Triclinic BiSb3S4Br4 from first principles

BiSb3S4Br4 was derived from SbSBr (C2/m) by replacing 25% of the Sb by Bi in an ordered pattern.

Method
Structure relaxed by r2SCAN+D3(BJ) in a DFT program. Relaxed separately: the hybrid HSE06+D3(BJ) and rVV10.

Computing times, on virtual CPUs of a shared AMD EPYC server
Method | k-points | One run
r2SCAN+D3(BJ) | 5×4×4 | 2.6 min on 1 CPU
rVV10 | 5×4×4 | 1.8 min on 1 CPU
HSE06+D3(BJ) | 3×2×2 | 1.8 min on 1 CPU
One run is the wall time to compute the 12-atom cell from scratch, at fixed geometry with those k-points, plus any analysis of its bands, orbitals and charges, which differs between methods. Semilocal runs correct the energies, forces and stresses of HSE06+D3(BJ) for a coarse k-mesh, and a single run's time leaves them out.

Spin-orbit coupling is left out of the properties listed below, though the crystal holds Bi and Sb. The formation energy's elemental references include the Br2 molecule and the S8 molecule. HSE06+D3(BJ): In tests on layered crystals, this functional made a layer's own lattice about 1% too small, and put the layers about 3% too close. The HSE06+D3(BJ) k-mesh is coarse, which can put its gap about 0.05 eV off.

Properties
Method | Band gap (eV) | Formation energy (eV/atom) | Volume per atom (Å³) | Bulk modulus (GPa)
r2SCAN+D3(BJ) | 1.71 | −0.665 | 27.39 | n/a
HSE06+D3(BJ) | 2.06 | −0.653 | 25.69 | 26
rVV10 | 1.13 | −0.671 | 27.99 | 25

In r2SCAN+D3(BJ) the gap is indirect; the valence edge is mainly S p and Br p.

Stability
At 0 K, r2SCAN+D3(BJ) finds no imaginary vibration at the zone centre.

Structure
data_BiSb3S4Br4
_symmetry_space_group_name_H-M 'P1'
_symmetry_Int_Tables_number 1
_cell_length_a 6.353
_cell_length_b 7.227
_cell_length_c 7.917
_cell_angle_alpha 106.11
_cell_angle_beta 108.16
_cell_angle_gamma 92.24
loop_
_atom_site_label
_atom_site_fract_x
_atom_site_fract_y
_atom_site_fract_z
S1 0.7671 0.4196 0.7951
S2 0.7641 0.4246 0.2981
S3 0.2373 0.5752 0.2111
S4 0.2388 0.5722 0.695
Br1 0.6996 0.8532 0.135
Br2 0.7022 0.8563 0.643
Br3 0.2934 0.1471 0.8609
Br4 0.2938 0.13 0.3521
Bi1 0.025 0.7551 0.9471
Sb1 0.0345 0.7287 0.4435
Sb2 0.968 0.2735 0.0586
Sb3 0.9762 0.2647 0.5606